Relaxed structures: NbGe3

In NbGe3, every Nb atom was replaced by Ti, V, Mo or Ta. Each began in the structure of NbGe3, and the atoms and the lattice relaxed within its symmetry.

NbGe3 (Pm-3n), relaxed in SCAN (GPAW):
{"group": "Pm-3n", "cell": {"a": 5.11}, "sites": [["Ge", "6c", 0, 0.5, 0.25], ["Nb", "2a", 0, 0, 0]]}

VGe3 (Pm-3n), spin-polarized, relaxed in PBE (VASP):
{"group": "Pm-3n", "cell": {"a": 5.097}, "sites": [["Ge", "6c", 0, 0.5, 0.25], ["V", "2a", 0, 0, 0]]}

MoGe3 (Pm-3n), relaxed in SCAN (GPAW):
{"group": "Pm-3n", "cell": {"a": 5.002}, "sites": [["Ge", "6c", 0, 0.5, 0.25], ["Mo", "2a", 0, 0, 0]]}

TaGe3 (Pm-3n), relaxed in PBE (VASP):
{"group": "Pm-3n", "cell": {"a": 5.18}, "sites": [["Ge", "6c", 0, 0.5, 0.25], ["Ta", "2a", 0, 0, 0]]}

VGe3 (Pm-3n), held on the lattice of NbGe3, spin-polarized, relaxed in PBE (VASP):
{"group": "Pm-3n", "cell": {"a": 5.178}, "sites": [["Ge", "6c", 0, 0.5, 0.25], ["V", "2a", 0, 0, 0]]}
